Ti2AuB2 (Cmmm)

The starting structure is a calculated one from the Open Quantum Materials Database.

How was it computed?
We optimised the atoms and lattice with plane-wave r2SCAN in our DFT code, keeping the symmetry. For comparison we relaxed it with PBEsol (our DFT code).

Computing times, on virtual CPUs of a shared AMD EPYC server
Method | k-points | One run
r2SCAN (our DFT code) | 12×11×12 | 68 s on 1 CPU
PBEsol (our DFT code) | 12×11×12 | 41 s on 1 CPU
MS0 (VASP) | 12×11×12 | not given
r2SCAN+SOC (our DFT code) | 12×11×12 | 1.7 min on 1 CPU
HSE06 (our DFT code) | 10×9×10 | 32 s on 6 CPUs
HISS (our DFT code) | 10×9×10 | 33 s on 6 CPUs
PBEsol+DMFT (w2dynamics) | 12×10×12 | not given
One run is the wall time to compute the 5-atom cell from scratch, at fixed geometry with those k-points, plus any analysis of its bands, orbitals and charges, which differs between methods. DMFT's k-points and times are for primitive cells, which can have fewer atoms, and one run covers its bands and all the iterations of its loop.

The plasma energy is the unscreened one, from the bands' slopes on the Fermi surface, which was sampled on a fine grid of its own, and not on the k-mesh. It is not the plasmon's energy, which is shifted by transitions between bands. Among metals that have been measured, Drude fits to optical data mostly come within 10% of such values for simple and noble metals. They are up to about 40% lower for transition metals and their compounds, and lower still for strongly correlated ones. The mean over directions is a root mean square. Spin-orbit coupling can matter with Au: in tests on metals with 5d elements, it lowered the plasma energy by 5% typically and 17% at most. The resistivity is only the part that phonons cause in a perfect, ordered crystal, by the Boltzmann equation with harmonic phonons and no thermal expansion. In tests, half of 74 compounds measured 1.1 to 2 times r2SCAN's value, or 1.2 to 2.1 times PBEsol's, in part from their defects. A quarter measured more, carbides often several times as much, and a few about a third less than was computed. Spin-orbit coupling is left out, and can matter with Au: in tests with Ta, W, Re, Ir and Pt, leaving it out put the resistivity 4 to 36% low. The mean over directions is the inverse of the mean conductivity, and is near a polycrystal's value.

Where are the atoms?
data_Ti2AuB2
_symmetry_space_group_name_H-M 'Cmmm'
_symmetry_Int_Tables_number 65
_cell_length_a 3.049
_cell_length_b 11.39
_cell_length_c 3.384
_cell_angle_alpha 90
_cell_angle_beta 90
_cell_angle_gamma 90
loop_
_atom_site_label
_atom_site_fract_x
_atom_site_fract_y
_atom_site_fract_z
B1 0 0.2889 0.5
Ti1 0 0.1484 0
Au1 0 0.5 0.5

What is known of its stability?
At 0 K, r2SCAN finds no imaginary vibration in a supercell of 320 atoms.

What does the calculation predict?
Property | r2SCAN | PBEsol
Formation energy (eV/atom) | −0.802 | −0.817
Volume per atom (Å³) | 11.75 | 11.53
Resistivity from phonons at 300 K (mean over directions), in μΩ cm | 17.8 | 16.8
Drude plasma energy (mean over directions), in eV | 4.16 | 4.06

It has no band gap in r2SCAN, and the states at the Fermi level are mainly Ti d. It has none in HSE06 or HISS either. Dynamical mean-field theory (PBEsol+DMFT in w2dynamics; U = 3.7 eV and J = 0.57 eV on Ti d) describes the paramagnet at 600 K. Such results depend on U and J. The paramagnet is a Fermi liquid. It has a mass enhancement of 1.1 and no large unscreened d moment.